Tetragonal Ti6CuRhPt4 from first principles

Ti6CuRhPt4 was built from Ti3RhPt2 (P4/mmm) by replacing 50% of the Rh by Cu in an ordered pattern.

Method
r2SCAN: meta-GGA DFT, gave the structure
HSE06: hybrid DFT, relaxed for itself
PBEsol: plane-wave DFT, relaxed for itself

Computing times, on virtual CPUs of a shared AMD EPYC server
Method | k-points | One run
r2SCAN | 8×8×8 | 1.8 min on 1 CPU
PBEsol | 8×8×8 | 63 s on 1 CPU
r2SCAN+SOC | 8×8×8 | 69 s on 4 CPUs
HSE06 | 8×8×8 | 78 s on 16 CPUs
One run is the wall time to compute the 12-atom cell from scratch, at fixed geometry with those k-points, plus any analysis of its bands, orbitals and charges, which differs between methods.

HSE06 tends to make a metal's bands too wide and its moments too large, so a GGA is often nearer to measurement. The density of states is a broadened average over interpolated bands, and can be 20% or more from the value at the Fermi level itself.

Structure
The crystal is tetragonal (I4/mmm). Its primitive cell in extended XYZ format, in Å:
12
Lattice="-2.8075 2.8075 0 -2.8075 -2.8075 0 2.8075 0 11.3848" pbc="T T T"
Ti 0 0 0
Ti -2.807 0 0
Ti 0 0 3.871
Ti -2.807 0 3.871
Ti 0 0 7.514
Ti -2.807 0 7.514
Cu -1.404 -1.404 5.692
Rh -1.404 1.404 5.692
Pt -1.404 -1.404 1.952
Pt -1.404 1.404 1.918
Pt -1.404 -1.404 9.433
Pt -1.404 1.404 9.466

Properties
Property | Method and value
Formation energy (eV/atom) | r2SCAN gives −0.783, HSE06 gives −0.791, PBEsol gives −0.753
Volume per atom (Å³) | r2SCAN gives 14.96, HSE06 gives 14.91, PBEsol gives 14.65
Bulk modulus (GPa) | r2SCAN gives 197, PBEsol gives 202
Density of states within 0.4 eV of E_F (states/eV per atom) | r2SCAN gives 1.00, HSE06 gives 0.77, PBEsol gives 1.02

It has no band gap in r2SCAN, and the states at the Fermi level are mainly Ti d. It has none in HSE06 either.

Stability
At 0 K, PBEsol finds no imaginary vibration at the zone centre. Its r2SCAN energy of mixing from Ti3RhPt2 and Ti3CuPt2 in the P4/mmm structure is −7 meV/atom.